Monoclinic TiPt2S2Se4 from first principles

The starting structure is that of PtSe2 (P-3m1), with 1/3 of the Pt replaced by Ti and 1/3 of the Se replaced by S in one ordered arrangement.

VASP relaxed the cell in r2SCAN+D3(BJ), with PBE PAW potentials (S, Ti_sv, Se, Pt), a 450 eV cutoff, Gaussian smearing of 0.02 eV. That geometry also served for GLLB-SC (GPAW).

Computing times, on virtual CPUs of a shared server
Method | k-points | One run
r2SCAN+D3(BJ) (VASP) | 7×7×3 | not given
r2SCAN+D3(BJ) (GPAW) | 7×7×3 | 7.5 min on 8 CPUs
GLLB-SC (GPAW) | 7×7×3 | 84 s on 4 CPUs
One run is the wall time to compute the 9-atom cell from scratch, at fixed geometry with those k-points, plus any analysis of its bands, orbitals and charges, which differs between methods.

Spin-orbit coupling is left out of the properties listed below, though the crystal holds Pt. The formation energy's elemental references include the S8 molecule. In r2SCAN+D3(BJ), the conduction edge lies off the points of symmetry and was only roughly located, which at times puts the electron mass 10% or more off.

The crystal is monoclinic (Cm). Its primitive cell in JSON:
{"lattice_angstrom": [[6.6189, -1.8019, -0.0632], [6.6189, 1.8019, -0.0632], [-2.04, 0.0, 7.9216]], "species": ["S", "S", "Ti", "Se", "Se", "Se", "Se", "Pt", "Pt"], "fractional": [[0.8046, 0.8046, 0.8733], [0.4814, 0.4814, 0.1731], [0.343, 0.343, 0.7062], [0.1835, 0.1835, 0.1328], [0.5349, 0.5349, 0.792], [0.1437, 0.1437, 0.5314], [0.8524, 0.8524, 0.477], [0.9942, 0.9942, 0.9833], [0.6623, 0.6623, 0.3308]]}

Band gap (eV): r2SCAN+D3(BJ) gives 0.63, GLLB-SC gives 0.76
Formation energy (eV/atom): r2SCAN+D3(BJ) gives −0.735
Volume per atom (Å³): r2SCAN+D3(BJ) gives 20.94
Harmonic-mean electron mass (m_e): r2SCAN+D3(BJ) gives 0.967

In r2SCAN+D3(BJ) the gap is indirect; the valence edge is mainly Se p and S p. PBE+D3(BJ) in the program VASP disagrees on the band gap, giving 0.17 eV.

At 0 K, the machine-learned potential PET-MAD-S 1.6+D3(BJ) finds no imaginary vibration in a supercell of 72 atoms.